Relaxed structures from a DFT study of Br on O's site in TiO2 (I41/amd)

They can include metastable forms and reference structures, such as a clean host or a free molecule. Learned potentials proposed many of the starting structures, and made any amorphous part.

A periodic cell (BrO95Ti48, charge +1), relaxed in r2SCAN:
144
Lattice="0 -7.5551 9.58 0 7.5551 9.58 -11.3326 -7.5551 0" pbc="T T T"
O -3.909 -2.861 0.77
Ti -7.535 -4.724 1.189
O -5.682 -4.758 1.598
O -1.943 -1.351 1.671
O -11.328 -8.631 3.222
O -7.563 -4.713 3.182
O -3.79 -4.73 3.169
O -3.79 -0.861 3.212
Ti -9.431 -8.488 3.62
Ti -9.431 -4.709 3.62
Ti -5.67 -4.718 3.593
Ti -1.925 -0.99 3.607
O -9.487 -6.602 3.985
O -5.673 -6.605 3.999
O -1.951 -2.86 4.029
O -5.657 -2.827 3.989
O -1.836 0.95 3.968
O -9.421 -8.494 5.579
O -9.421 -4.712 5.58
O -5.671 -4.717 5.572
O -1.88 -4.732 5.583
O -1.9 -0.954 5.582
O -5.665 -0.941 5.58
O -1.902 2.851 5.582
Ti -1.896 0.945 5.937
Ti -9.417 -10.392 5.977
Ti -9.422 -6.601 5.985
Ti -5.666 -6.606 5.982
Ti -9.417 -2.812 5.979
Ti -5.664 -2.826 5.975
Ti -1.911 -2.849 5.993
O -11.326 -6.605 6.345
O -11.329 -10.387 6.374
O -7.544 -6.605 6.389
O -3.79 -6.604 6.396
O -11.33 -2.823 6.374
O -7.545 -2.819 6.386
O -3.783 -2.841 6.396
O -3.78 0.946 6.359
O -1.896 -6.612 7.937
O -1.893 0.949 7.923
O -9.431 -10.382 7.954
O -9.432 -6.608 7.953
O -5.657 -6.61 7.982
O -1.886 -2.87 7.982
O -9.431 -2.831 7.956
O -5.668 -2.838 7.968
O -5.657 0.948 7.969
O -1.886 4.762 7.983
Ti -11.327 -10.369 8.31
Ti -11.328 -2.848 8.31
Ti -0.007 0.946 8.287
Ti -7.551 -10.384 8.383
Ti -7.544 -6.611 8.384
Ti -3.778 -6.608 8.407
Ti -7.55 -2.835 8.382
Ti -3.792 -2.829 8.384
Ti -7.531 0.945 8.385
Ti -3.762 0.949 8.357
O -0.011 -0.922 8.732
O -0.006 2.816 8.732
O -7.554 -8.499 8.788
O -3.754 -8.492 8.816
O -7.554 -4.719 8.786
O -3.754 -4.724 8.814
O -7.54 -0.944 8.786
O -3.741 -0.939 8.763
O -3.743 2.835 8.765
O -11.269 -12.273 8.874
O -11.266 -0.945 8.874
O -11.234 -10.233 10.32
O -11.253 -2.983 10.321
O -3.91 -2.799 10.348
O -3.786 0.947 10.343
O -0.044 0.947 10.31
O -7.585 -10.388 10.374
O -7.523 -6.609 10.363
O -3.704 -6.608 10.411
O -7.586 -2.83 10.371
O -7.591 0.945 10.366
Br -0.796 -6.609 10.72
Ti -7.549 -8.496 10.775
Ti -3.769 -8.532 10.796
Ti -7.546 -4.726 10.774
Ti -3.767 -4.679 10.793
Ti -7.53 -0.944 10.768
Ti -3.78 -0.931 10.757
Ti -0.004 -0.849 10.781
Ti 0 2.742 10.779
Ti -3.788 2.831 10.759
Ti -11.265 -11.928 10.875
Ti -11.258 -1.287 10.871
O -9.458 -12.288 11.187
O -5.668 -8.51 11.191
O -9.444 -8.42 11.185
O -9.446 -4.791 11.182
O -5.666 -4.712 11.19
O -1.939 -4.308 11.248
O -1.897 -0.96 11.17
O -9.456 -0.931 11.183
O -5.679 -0.905 11.177
O -1.9 2.843 11.174
O -3.787 -0.924 12.747
O -11.33 -12.134 12.804
O -7.563 -8.499 12.762
O -3.791 -4.793 12.79
O -7.564 -4.712 12.761
O -7.561 -0.939 12.759
O -0.011 -0.932 12.753
O -0.01 2.837 12.751
Ti -9.445 -8.486 13.164
Ti -5.683 -8.488 13.173
Ti -9.445 -4.716 13.165
Ti -5.681 -4.72 13.173
Ti -1.926 -4.674 13.191
Ti -5.668 -0.935 13.171
Ti -1.909 -0.936 13.167
Ti -1.908 2.825 13.159
O -9.417 -10.368 13.574
O -9.443 -6.603 13.585
O -5.723 -6.604 13.583
O -9.414 -2.838 13.574
O -5.657 -2.827 13.569
O -1.947 -2.799 13.61
O -1.904 0.95 13.564
O -9.446 -8.487 15.162
O -9.447 -4.719 15.161
O -5.663 -4.714 15.159
O -5.669 -0.938 15.152
O -1.883 -0.927 15.16
Ti -9.406 -6.602 15.555
Ti -5.658 -6.605 15.554
Ti -5.664 -2.828 15.556
Ti -1.911 -2.812 15.576
Ti -1.931 0.951 15.564
O -11.325 -6.607 15.976
O -7.551 -6.605 15.976
O -7.545 -2.835 15.966
O -3.783 -2.815 15.977
O -5.669 -2.823 17.549
O -9.435 -6.608 17.565
Ti -11.309 -6.607 17.863
Ti -3.793 -2.831 17.966
O -7.541 -4.72 18.368

A periodic cell (BrO95Ti48, charge +3), relaxed in r2SCAN:
144
Lattice="0 -7.5551 9.58 0 7.5551 9.58 -11.3326 -7.5551 0" pbc="T T T"
O -3.68 -2.816 0.793
Ti -7.396 -4.688 1.157
Br -9.819 -6.598 1.312
O -5.619 -4.594 1.601
O -1.892 -0.793 1.614
O -7.596 -4.761 3.109
O -11.318 -8.555 3.193
O -3.781 -4.725 3.196
O -3.77 -0.97 3.188
Ti -5.664 -4.713 3.61
Ti -5.663 -0.948 3.594
Ti -1.906 -0.931 3.636
Ti -9.439 -8.531 3.68
Ti -9.443 -4.686 3.685
O -5.693 -6.605 3.984
O -5.707 -2.835 4.001
O -1.887 -2.836 3.993
O -1.867 0.947 4.011
O -9.439 -6.608 4.086
O -9.44 -8.523 5.599
O -9.441 -4.69 5.597
O -5.675 -4.714 5.571
O -1.888 -4.723 5.583
O -5.641 -0.944 5.569
O -1.882 -0.947 5.59
O -1.879 2.843 5.589
Ti -5.615 0.948 5.947
Ti -9.426 -10.43 6.009
Ti -9.417 -6.61 6.004
Ti -5.68 -6.605 5.977
Ti -9.424 -2.783 6.005
Ti -5.66 -2.82 5.989
Ti -1.909 -2.849 5.979
Ti -1.89 0.946 5.993
O -11.32 -6.607 6.38
O -7.552 -6.606 6.392
O -3.792 -6.603 6.379
O -7.555 -2.826 6.401
O -3.778 -2.834 6.393
O 0 -2.84 6.399
O -3.752 0.95 6.381
O 0 4.737 6.398
O -5.63 0.95 7.937
O -9.459 -10.455 7.988
O -9.432 -6.605 7.988
O -5.667 -6.603 7.965
O -1.893 -6.607 7.958
O -1.883 -2.872 7.97
O -9.457 -2.754 7.987
O -5.662 -2.818 7.982
O -1.877 0.954 7.976
O -1.881 4.774 7.967
Ti -11.314 -6.6 8.311
Ti -0.013 -2.781 8.325
Ti -0.007 4.689 8.325
Ti -7.548 -10.38 8.376
Ti -7.541 -6.608 8.386
Ti -3.784 -6.603 8.387
Ti -7.548 -2.834 8.378
Ti -3.776 -2.829 8.393
Ti -7.477 0.947 8.364
Ti -3.763 0.953 8.392
O -11.305 -4.704 8.749
O -11.309 -8.502 8.751
O -7.574 -8.498 8.781
O -3.791 -8.491 8.789
O -7.576 -4.715 8.781
O -3.79 -4.717 8.789
O -7.557 -0.937 8.776
O -3.75 -0.94 8.791
O -3.751 2.845 8.791
O -0.045 -4.84 8.949
O -0.038 6.74 8.952
O -11.31 -6.605 10.327
O -7.239 0.947 10.326
O -7.546 -10.384 10.364
O -7.526 -6.608 10.37
O -3.824 -6.605 10.363
O -7.54 -2.832 10.365
O -3.686 -2.837 10.373
O -0.134 -2.725 10.369
O -3.839 0.95 10.369
O -0.137 4.622 10.369
Ti -7.404 -0.975 10.742
Ti -7.546 -8.492 10.767
Ti -3.804 -8.487 10.768
Ti -11.316 -8.409 10.81
Ti -11.313 -4.802 10.811
Ti -7.547 -4.726 10.767
Ti -3.809 -4.723 10.768
Ti -0.139 -4.434 10.82
Ti -3.724 -0.939 10.768
Ti -3.72 2.842 10.766
Ti -0.132 6.329 10.823
O -9.507 -12.165 11.037
O -9.504 -1.055 11.053
O -9.442 -8.509 11.167
O -5.66 -8.526 11.177
O -1.895 -4.863 11.193
O -9.442 -4.703 11.167
O -5.661 -4.689 11.177
O -5.621 -1.059 11.184
O -1.88 -0.859 11.194
O -1.879 2.754 11.196
O -7.591 -0.894 12.694
O -11.316 -12.214 12.769
O -11.322 -8.478 12.756
O -7.548 -8.483 12.751
O -11.322 -4.733 12.756
O -7.548 -4.729 12.752
O -3.771 -4.687 12.769
O -3.78 -0.931 12.776
Ti -9.424 -8.482 13.16
Ti -9.424 -4.729 13.162
Ti -5.665 -4.706 13.176
Ti -1.909 -4.726 13.216
Ti -5.661 -0.942 13.189
Ti -1.897 -0.936 13.181
Ti -1.899 2.828 13.184
O -9.412 -10.374 13.58
O -9.419 -6.606 13.553
O -5.638 -6.606 13.555
O -9.41 -2.839 13.58
O -5.705 -2.82 13.581
O -1.882 -2.826 13.57
O -1.887 0.946 13.585
O -9.441 -8.486 15.149
O -9.439 -4.729 15.149
O -5.646 -4.713 15.149
O -5.673 -0.94 15.153
O -1.89 -0.939 15.162
Ti -9.351 -6.608 15.551
Ti -5.661 -2.834 15.569
Ti -1.911 -2.815 15.561
Ti -1.946 0.946 15.556
O -11.325 -6.608 15.945
O -7.506 -6.611 15.931
O -7.555 -2.833 15.981
O -3.778 -2.827 15.972
O -9.399 -6.603 17.492
O -5.661 -2.833 17.562
Ti -11.311 -6.604 17.784
Ti -3.775 -2.82 17.971
O -7.551 -4.72 18.352

A periodic cell (BrO95Ti48, charge +2, atomic moments summing to 0.9 μB), relaxed in r2SCAN:
144
Lattice="0 -7.5551 9.58 0 7.5551 9.58 -11.3326 -7.5551 0" pbc="T T T"
O -3.716 -2.833 0.8
Br -10.345 -6.522 1.152
Ti -7.45 -4.73 1.182
O -5.643 -4.701 1.601
O -1.858 -0.866 1.609
O -11.323 -8.6 3.226
O -7.576 -4.777 3.162
O -3.779 -4.72 3.19
O -3.766 -0.956 3.18
Ti -9.407 -8.56 3.622
Ti -5.663 -4.733 3.611
Ti -5.661 -0.954 3.586
Ti -1.897 -0.943 3.614
Ti -9.44 -4.703 3.665
O -9.48 -6.625 3.998
O -5.643 -6.616 4
O -5.687 -2.844 3.989
O -1.903 -2.845 3.991
O -1.853 0.944 3.997
O -9.43 -8.528 5.597
O -9.445 -4.717 5.583
O -5.68 -4.728 5.575
O -1.886 -4.73 5.587
O -5.654 -0.957 5.569
O -1.908 -0.95 5.582
O -1.904 2.834 5.588
Ti -9.426 -10.422 6.006
Ti -9.431 -6.641 5.967
Ti -5.68 -6.623 5.979
Ti -9.428 -2.806 5.997
Ti -5.67 -2.837 5.977
Ti -1.921 -2.847 5.975
Ti -5.649 0.93 5.972
Ti -1.906 0.933 5.99
O -7.556 -6.617 6.374
O -3.788 -6.608 6.396
O -3.79 -2.853 6.385
O -7.559 -2.836 6.393
O -0.006 -2.835 6.38
O -3.779 0.941 6.389
O -0.002 0.943 6.359
O -0.006 4.727 6.389
O -9.44 -6.623 7.947
O -9.456 -10.453 7.991
O -5.678 -6.618 7.971
O -1.899 -6.629 7.984
O -9.455 -2.78 7.981
O -5.67 -2.829 7.967
O -1.906 -2.823 7.957
O -5.663 0.929 7.972
O -1.894 0.95 7.963
O -1.894 4.759 7.965
Ti -11.327 -6.598 8.298
Ti -0.016 -2.784 8.307
Ti -0.01 4.711 8.325
Ti -7.552 -10.401 8.388
Ti -7.563 -6.624 8.373
Ti -3.802 -6.613 8.388
Ti -7.544 -2.847 8.38
Ti -3.787 -2.831 8.383
Ti -7.535 0.921 8.385
Ti -3.784 0.943 8.388
O -11.327 -8.477 8.74
O -11.31 -4.716 8.743
O -7.579 -8.517 8.782
O -3.796 -8.501 8.792
O -7.598 -4.735 8.768
O -3.793 -4.724 8.787
O -7.584 -0.954 8.806
O -3.776 -0.947 8.789
O -3.769 2.835 8.792
O -0.118 -4.726 8.871
O -0.023 6.678 8.939
O -11.302 -6.6 10.316
O -7.433 -2.873 10.347
O -0.077 -2.685 10.338
O -0.153 4.595 10.347
O -7.533 -10.394 10.379
O -7.55 -6.621 10.356
O -3.787 -6.614 10.367
O -3.748 -2.84 10.371
O -7.55 0.92 10.394
O -3.815 0.942 10.365
Ti -7.548 -8.505 10.771
Ti -3.781 -8.496 10.772
Ti -11.322 -4.808 10.796
Ti -7.563 -4.743 10.761
Ti -3.838 -4.727 10.766
Ti -0.176 -4.392 10.83
Ti -7.539 -1.008 10.791
Ti -3.781 -0.944 10.774
Ti -0.002 -0.845 10.795
Ti -3.739 2.829 10.774
Ti -0.039 6.288 10.873
O -9.445 -11.985 11.128
O -9.443 -8.495 11.178
O -5.656 -8.512 11.173
O -5.671 -4.755 11.185
O -1.92 -4.783 11.182
O -9.443 -4.69 11.171
O -9.404 -1.342 11.237
O -5.661 -0.98 11.195
O -1.891 -0.878 11.188
O -1.885 2.743 11.195
O -11.33 -8.492 12.757
O -7.547 -8.493 12.755
O -11.325 -4.736 12.757
O -7.556 -4.745 12.752
O -3.782 -4.713 12.768
O -0.012 -4.598 12.772
O -7.547 -0.885 12.78
O -3.775 -0.948 12.768
Ti -9.431 -8.492 13.16
Ti -9.429 -4.735 13.173
Ti -5.674 -4.73 13.183
Ti -1.92 -4.726 13.224
Ti -5.652 -0.952 13.181
Ti -1.896 -0.944 13.171
Ti -1.897 2.824 13.181
O -9.403 -10.378 13.584
O -9.43 -6.618 13.564
O -5.654 -6.621 13.574
O -9.395 -2.869 13.615
O -5.689 -2.84 13.582
O -1.915 -2.825 13.579
O -1.894 0.94 13.592
O -9.458 -8.497 15.157
O -9.447 -4.744 15.162
O -5.67 -4.732 15.159
O -5.667 -0.954 15.165
O -1.891 -0.942 15.166
Ti -9.388 -6.618 15.561
Ti -5.669 -2.843 15.568
Ti -1.918 -2.818 15.566
Ti -1.936 0.938 15.562
O -7.533 -6.64 15.962
O -7.554 -2.852 15.989
O -3.788 -2.839 15.976
O -0.004 0.946 15.975
O -9.425 -6.585 17.507
O -5.668 -2.84 17.565
Ti -0.014 0.98 17.843
Ti -3.787 -2.832 17.971
O -7.53 -4.743 18.38

A periodic cell (BrO95Ti48, charge +5), relaxed in r2SCAN:
144
Lattice="0 -7.5551 9.58 0 7.5551 9.58 -11.3326 -7.5551 0" pbc="T T T"
O -3.789 -2.894 0.806
Ti -7.501 -4.73 1.189
O -1.871 -0.979 1.44
O -5.656 -4.74 1.613
O -0.052 -0.9 3.146
O -7.559 -4.709 3.201
O -3.772 -4.742 3.185
O -3.736 -0.997 3.152
Ti -9.407 -8.498 3.641
Ti -9.409 -4.748 3.637
Ti -5.663 -4.726 3.608
Ti -5.672 -0.951 3.629
Ti -1.907 -0.995 3.746
O -9.454 -6.619 4.008
O -5.683 -6.621 4
O -1.858 -2.861 4.015
O -5.639 -2.841 4
O -1.966 0.934 4.118
O -9.454 -8.511 5.592
O -9.453 -4.724 5.588
O -5.673 -4.731 5.585
O -1.897 -4.749 5.582
O -5.66 -0.957 5.577
O -1.895 -0.991 5.635
O -1.897 2.862 5.632
Ti -9.429 -10.413 5.985
Ti -9.452 -6.618 5.991
Ti -5.744 -6.62 5.959
Ti -5.692 -2.854 5.987
Ti -1.898 -2.911 6.029
Ti -9.428 -2.827 5.98
Ti -5.656 0.934 5.986
Ti -1.916 0.939 6.025
O -7.577 -6.619 6.379
O -3.801 -6.62 6.376
O -3.779 -2.853 6.412
O -7.565 -2.85 6.392
O -0.005 -2.849 6.414
O -3.784 0.935 6.405
O -0.017 0.936 6.373
O -0.003 4.719 6.411
O -1.901 -6.617 7.94
O -9.459 -10.468 7.985
O -9.459 -6.616 7.965
O -5.698 -6.621 7.97
O -1.884 -2.972 8.01
O -9.459 -2.771 7.984
O -5.676 -2.845 7.978
O -5.665 0.934 7.976
O -1.898 0.934 8.001
O -1.881 4.844 8.007
Ti -3.822 -6.621 8.246
Ti -11.327 -10.326 8.332
Ti -11.322 -2.921 8.332
Ti -3.801 -2.828 8.348
Ti -0.011 0.931 8.304
Ti -7.56 -10.402 8.395
Ti -7.578 -6.621 8.394
Ti -7.561 -2.838 8.396
Ti -7.541 0.936 8.399
Ti -3.792 0.937 8.366
O -0.023 -0.962 8.739
O -0.028 2.832 8.74
O -7.593 -8.516 8.784
O -3.866 -8.463 8.848
O -3.868 -4.779 8.848
O -7.59 -4.725 8.785
O -7.544 -0.951 8.8
O -3.759 -0.966 8.782
O -3.759 2.835 8.78
O -11.288 -12.467 9.022
O -11.284 -0.757 9.026
O -11.331 -6.618 10.316
O -7.555 -10.395 10.381
O -11.267 -10.274 10.382
O -7.569 -6.621 10.358
O -11.253 -2.961 10.378
O -7.559 -2.845 10.38
O -3.793 -2.794 10.388
O -7.535 0.936 10.374
O -3.785 0.935 10.363
O -3.446 -6.621 10.53
Ti -11.176 -11.963 10.832
Ti -3.917 -8.702 10.777
Ti -7.598 -8.503 10.76
Ti -7.601 -4.733 10.76
Ti -3.919 -4.543 10.777
Ti -11.172 -1.271 10.831
Ti -7.502 -0.946 10.769
Ti -3.773 -0.9 10.788
Ti -0.003 -0.846 10.833
Ti -0.002 2.721 10.831
Ti -3.773 2.768 10.791
Br -1.717 -6.621 10.966
O -1.873 -4.706 11.023
O -9.422 -12.345 11.191
O -9.445 -8.47 11.189
O -5.678 -8.428 11.166
O -9.445 -4.774 11.19
O -5.68 -4.815 11.167
O -9.422 -0.883 11.194
O -5.657 -0.942 11.192
O -1.886 -0.946 11.18
O -1.884 2.817 11.18
O -0.052 -4.792 12.723
O -3.738 -4.688 12.732
O -7.538 -8.546 12.766
O -11.33 -8.447 12.762
O -11.33 -4.785 12.763
O -7.539 -4.688 12.767
O -7.558 -0.977 12.782
O -3.772 -0.947 12.764
Ti -9.418 -8.513 13.179
Ti -9.42 -4.728 13.181
Ti -5.676 -4.736 13.209
Ti -5.662 -0.964 13.187
Ti -1.899 -0.941 13.165
Ti -1.898 2.812 13.166
Ti -1.91 -4.686 13.32
O -9.505 -10.403 13.569
O -9.391 -6.617 13.565
O -5.627 -6.62 13.576
O -9.504 -2.834 13.569
O -5.638 -2.845 13.58
O -1.851 -2.825 13.589
O -1.906 0.934 13.572
O -9.43 -8.509 15.151
O -9.433 -4.728 15.152
O -5.662 -4.73 15.159
O -5.671 -0.956 15.164
O -1.904 -0.94 15.16
Ti -9.355 -6.621 15.526
Ti -1.908 0.932 15.544
Ti -5.69 -2.832 15.567
Ti -1.893 -2.776 15.609
O -11.321 -6.624 15.917
O -7.53 -6.621 15.959
O -7.564 -2.835 15.973
O -3.777 -2.838 15.991
O -9.42 -6.613 17.518
O -5.674 -2.837 17.558
Ti -11.302 -6.615 17.773
Ti -3.797 -2.857 17.926
O -7.538 -4.732 18.379

A periodic cell (BrO95Ti48, charge +4, atomic moments summing to 0.8 μB), relaxed in r2SCAN:
144
Lattice="0 -7.5551 9.58 0 7.5551 9.58 -11.3326 -7.5551 0" pbc="T T T"
O -3.784 -2.871 0.797
Ti -7.514 -4.733 1.191
O -1.847 -1.028 1.459
O -5.661 -4.721 1.607
O -3.739 -0.966 3.143
O -7.559 -4.706 3.194
O -3.776 -4.736 3.182
O -0.029 -0.955 3.176
Ti -9.415 -8.499 3.638
Ti -9.417 -4.744 3.637
Ti -5.666 -4.723 3.603
Ti -5.672 -0.951 3.626
Ti -1.897 -0.979 3.714
O -9.455 -6.617 4.015
O -5.681 -6.617 3.997
O -1.883 -2.851 4.011
O -5.637 -2.836 4.003
O -1.933 0.94 4.106
O -9.448 -8.51 5.595
O -9.447 -4.724 5.593
O -5.678 -4.726 5.581
O -1.892 -4.741 5.576
O -5.658 -0.953 5.578
O -1.886 -0.979 5.618
O -1.887 2.859 5.618
Ti -9.42 -10.408 5.987
Ti -9.439 -6.617 5.998
Ti -5.719 -6.616 5.96
Ti -1.895 -2.89 6.014
Ti -9.419 -2.825 5.98
Ti -5.677 -2.85 5.991
Ti -5.649 0.937 5.986
Ti -1.907 0.943 6.022
O -11.329 -10.41 6.409
O -7.569 -6.62 6.393
O -3.81 -6.614 6.373
O -11.327 -2.825 6.409
O -7.554 -2.841 6.398
O -3.773 -2.845 6.407
O -3.776 0.94 6.404
O -0.006 0.939 6.385
O -1.908 -6.617 7.919
O -9.448 -10.455 7.98
O -9.45 -6.616 7.978
O -5.685 -6.616 7.973
O -1.873 -2.936 8
O -9.447 -2.783 7.981
O -5.667 -2.842 7.982
O -5.661 0.937 7.973
O -1.893 0.936 8
O -1.87 4.815 8
Ti -11.32 -10.343 8.335
Ti -3.823 -6.615 8.308
Ti -11.312 -2.9 8.338
Ti -0.007 0.932 8.317
Ti -7.551 -10.402 8.392
Ti -7.567 -6.62 8.396
Ti -7.551 -2.834 8.395
Ti -3.785 -2.831 8.36
Ti -7.541 0.938 8.389
Ti -3.788 0.941 8.378
O -7.578 -8.513 8.79
O -3.814 -8.488 8.814
O -7.58 -4.724 8.79
O -3.813 -4.745 8.815
O -3.756 -0.956 8.784
O -0.016 -0.961 8.755
O -7.542 -0.947 8.795
O -3.755 2.833 8.785
O -0.02 2.833 8.756
O -11.288 -12.433 8.979
O -11.284 -0.793 8.982
O -0.008 0.937 10.329
O -7.599 -10.401 10.379
O -11.23 -10.288 10.382
O -7.543 -6.62 10.369
O -3.841 -6.617 10.447
O -11.221 -2.945 10.38
O -7.593 -2.834 10.382
O -3.792 -2.808 10.377
O -7.518 0.939 10.368
O -3.783 0.939 10.371
Ti -11.192 -11.991 10.826
Ti -3.917 -8.635 10.774
Ti -7.604 -8.508 10.767
Ti -7.606 -4.728 10.765
Ti -3.919 -4.597 10.774
Ti -11.19 -1.241 10.826
Ti -7.511 -0.94 10.772
Ti -3.775 -0.916 10.779
Ti -0.006 -0.857 10.821
Ti -0.009 2.732 10.818
Ti -3.778 2.795 10.783
Br -1.614 -6.618 10.925
O -1.849 -4.651 11.043
O -9.431 -12.393 11.192
O -9.449 -8.454 11.194
O -5.697 -8.518 11.173
O -9.449 -4.785 11.194
O -5.697 -4.727 11.175
O -5.66 -0.952 11.188
O -1.885 -0.959 11.177
O -9.43 -0.841 11.195
O -1.883 2.838 11.178
O -3.741 -4.705 12.726
O -7.544 -8.521 12.772
O -7.545 -4.71 12.774
O -0.027 -4.723 12.755
O -7.558 -0.972 12.775
O -3.776 -0.947 12.761
O 0 -0.914 12.764
O -0.002 2.795 12.763
Ti -9.426 -8.506 13.185
Ti -9.429 -4.728 13.184
Ti -5.676 -4.73 13.207
Ti -5.663 -0.96 13.184
Ti -1.9 -0.94 13.165
Ti -1.899 2.819 13.168
Ti -1.899 -4.689 13.29
O -9.471 -10.395 13.573
O -9.412 -6.614 13.576
O -5.629 -6.617 13.572
O -9.471 -2.835 13.574
O -5.64 -2.843 13.584
O -1.874 -2.826 13.59
O -1.908 0.937 13.559
O -9.432 -8.504 15.158
O -9.433 -4.728 15.159
O -5.658 -4.727 15.16
O -5.673 -0.953 15.162
O -1.897 -0.939 15.155
Ti -9.367 -6.616 15.541
Ti -1.939 0.937 15.539
Ti -5.673 -2.83 15.573
Ti -1.892 -2.787 15.601
O -11.326 -6.62 15.924
O -7.529 -6.618 15.961
O -7.553 -2.837 15.977
O -3.772 -2.835 15.988
O -9.425 -6.612 17.528
O -5.666 -2.838 17.563
Ti -11.323 -6.616 17.774
Ti -3.782 -2.845 17.94
O -7.537 -4.731 18.375

A periodic cell (BrO95Ti48, charge +7), relaxed in r2SCAN:
144
Lattice="0 -7.5551 9.58 0 7.5551 9.58 -11.3326 -7.5551 0" pbc="T T T"
O -3.767 -2.829 0.818
Ti -7.353 -4.49 1.199
Br -9.494 -6.579 1.501
O -5.622 -4.794 1.586
O -1.915 -0.872 1.604
O -11.305 -8.571 3.172
O -9.432 -6.599 3.205
O -3.786 -4.705 3.199
O -7.559 -4.59 3.158
O -3.779 -0.922 3.208
Ti -9.403 -8.719 3.647
Ti -5.634 -4.715 3.649
Ti -5.664 -0.944 3.627
Ti -9.402 -4.478 3.66
Ti -1.938 -0.921 3.656
O -5.737 -6.607 3.988
O -5.654 -2.818 4.012
O -1.885 -2.831 3.991
O -1.818 0.959 3.996
O -9.415 -8.341 5.431
O -9.418 -4.828 5.46
O -5.65 -4.718 5.581
O -1.857 -4.72 5.578
O -5.698 -0.948 5.609
O -1.937 -0.932 5.59
O -1.952 2.845 5.608
Ti -9.441 -10.491 6.022
Ti -5.662 -6.609 5.97
Ti -1.913 -2.855 5.955
Ti -5.633 -2.817 5.99
Ti -5.608 0.945 5.973
Ti -1.91 0.952 5.976
Ti -9.434 -2.748 6.071
Ti -9.43 -6.594 6.2
O -11.311 -10.206 6.31
O -7.544 -6.6 6.407
O -3.799 -6.588 6.371
O -11.328 -2.91 6.424
O -7.562 -2.9 6.405
O -3.76 -2.824 6.396
O -3.783 0.945 6.386
O -0.009 0.989 6.38
O -1.931 -6.675 7.925
O -9.495 -10.564 7.971
O -9.445 -6.571 8.017
O -5.656 -6.624 7.977
O -1.824 -2.985 7.974
O -5.653 -2.799 7.983
O -9.444 -2.73 7.998
O -5.65 0.937 8.002
O -1.905 1.014 7.963
O -1.886 4.784 8.005
Ti -0.011 -2.538 8.232
Ti -7.555 -10.359 8.34
Ti -7.517 -2.868 8.347
Ti -7.52 0.944 8.252
Ti -0.089 1.062 8.325
Ti -0.025 4.672 8.343
Ti -7.475 -6.614 8.374
Ti -3.777 -6.607 8.407
Ti -3.759 -2.846 8.39
Ti -3.791 0.948 8.405
O -11.331 -8.389 8.689
O -7.616 -8.505 8.771
O -3.828 -8.495 8.814
O -11.298 -4.69 8.802
O -7.554 -4.714 8.785
O -3.794 -4.726 8.799
O -3.673 -0.951 8.762
O -3.765 2.847 8.796
O -7.489 -0.892 8.873
O -0.022 6.617 8.982
O -0.102 -5.612 9.602
O -11.268 -10.309 10.199
O -0.054 0.92 10.338
O -7.556 -10.315 10.377
O -7.508 -6.613 10.352
O -3.778 -6.594 10.383
O -7.582 -2.902 10.386
O -3.851 -2.825 10.351
O -3.742 0.935 10.358
O -0.033 4.582 10.446
O -7.823 0.953 10.65
Ti -3.706 -0.947 10.736
Ti -3.84 -8.487 10.776
Ti -11.327 -8.445 10.818
Ti -7.548 -8.435 10.8
Ti -7.559 -4.786 10.799
Ti -3.875 -4.714 10.775
Ti -7.364 -1.167 10.774
Ti -3.715 2.837 10.756
Ti -0.232 -4.377 10.92
Ti -0.005 2.705 10.878
Ti -0.183 6.262 10.88
O -9.429 -12.282 11.103
O -9.451 -0.904 11.072
O -9.442 -8.452 11.19
O -5.678 -8.492 11.204
O -9.443 -4.814 11.21
O -5.699 -4.716 11.216
O -1.995 -4.555 11.245
O -1.867 -1.023 11.177
O -5.625 -0.88 11.158
O -1.882 2.799 11.204
O -11.33 -8.469 12.741
O -7.563 -1.05 12.724
O -11.318 -12.204 12.761
O -7.564 -8.472 12.771
O -7.57 -4.756 12.786
O -3.814 -4.763 12.811
O -3.777 -0.952 12.758
O 0 2.772 12.794
Ti -9.43 -8.42 13.152
Ti -9.429 -4.804 13.163
Ti -5.688 -4.716 13.228
Ti -1.911 -0.953 13.187
Ti -5.626 -0.942 13.21
Ti -1.921 2.836 13.192
Ti -1.985 -4.706 13.253
O -9.472 -10.292 13.6
O -9.447 -6.618 13.646
O -5.671 -6.612 13.614
O -9.45 -2.919 13.585
O -5.668 -2.834 13.596
O -1.887 -2.826 13.605
O -1.933 0.936 13.563
O -9.445 -8.499 15.217
O -9.445 -4.731 15.213
O -5.714 -4.71 15.199
O -5.649 -0.937 15.154
O -1.865 -0.947 15.164
Ti -1.973 0.943 15.512
Ti -9.476 -6.622 15.632
Ti -5.653 -2.829 15.575
Ti -1.926 -2.812 15.585
O -0.018 0.949 15.934
O -7.559 -6.606 15.99
O -3.789 -2.812 15.998
O -7.584 -2.734 15.981
O -9.468 -6.645 17.593
O -5.694 -2.856 17.572
Ti -0.085 0.741 17.822
Ti -3.796 -2.822 17.991
O -7.51 -4.774 18.452
